Relaxed structures: SmCoIn5

One point defect at a time was put into SmCoIn5: Co vacancy; In vacancy (12-fold site). The perfect cell has 28 atoms. Its lattice was held, and the atoms relaxed.

SmCoIn5 (P4/mmm), spin-polarized, not the ground state, relaxed in PBEsol:
{"group": "P4/mmm", "cell": {"a": 4.544, "c": 7.454}, "sites": [["Co", "1b", 0, 0, 0.5], ["In", "1c", 0.5, 0.5, 0], ["In", "4i", 0, 0.5, 0.3077], ["Sm", "1a", 0, 0, 0]]}

A neutral Co vacancy in SmCoIn5 (P4/mmm), 28-atom cell, spin-polarized, not the ground state, relaxed in PBEsol:
{"group": "I4/mmm", "cell": {"a": 9.088, "c": 14.908}, "sites": [["Co", "2b", 0, 0, 0.5], ["Co", "4c", 0, 0.5, 0], ["In", "8f", 0.25, 0.25, 0.25], ["In", "16n", 0, 0.2494, 0.4036], ["In", "16n", 0, 0.2495, 0.0962], ["Sm", "4d", 0, 0.5, 0.25], ["Sm", "4e", 0, 0, 0.2503]]}

A neutral In vacancy (12-fold site) in SmCoIn5 (P4/mmm), 28-atom cell, spin-polarized, not the ground state, relaxed in PBEsol:
{"group": "I4/mmm", "cell": {"a": 9.088, "c": 14.908}, "sites": [["Co", "8f", 0.25, 0.25, 0.25], ["In", "2a", 0, 0, 0], ["In", "4c", 0, 0.5, 0], ["In", "16n", 0, 0.2444, 0.346], ["In", "16n", 0, 0.2509, 0.1538], ["Sm", "8h", 0.2471, 0.2471, 0.5]]}
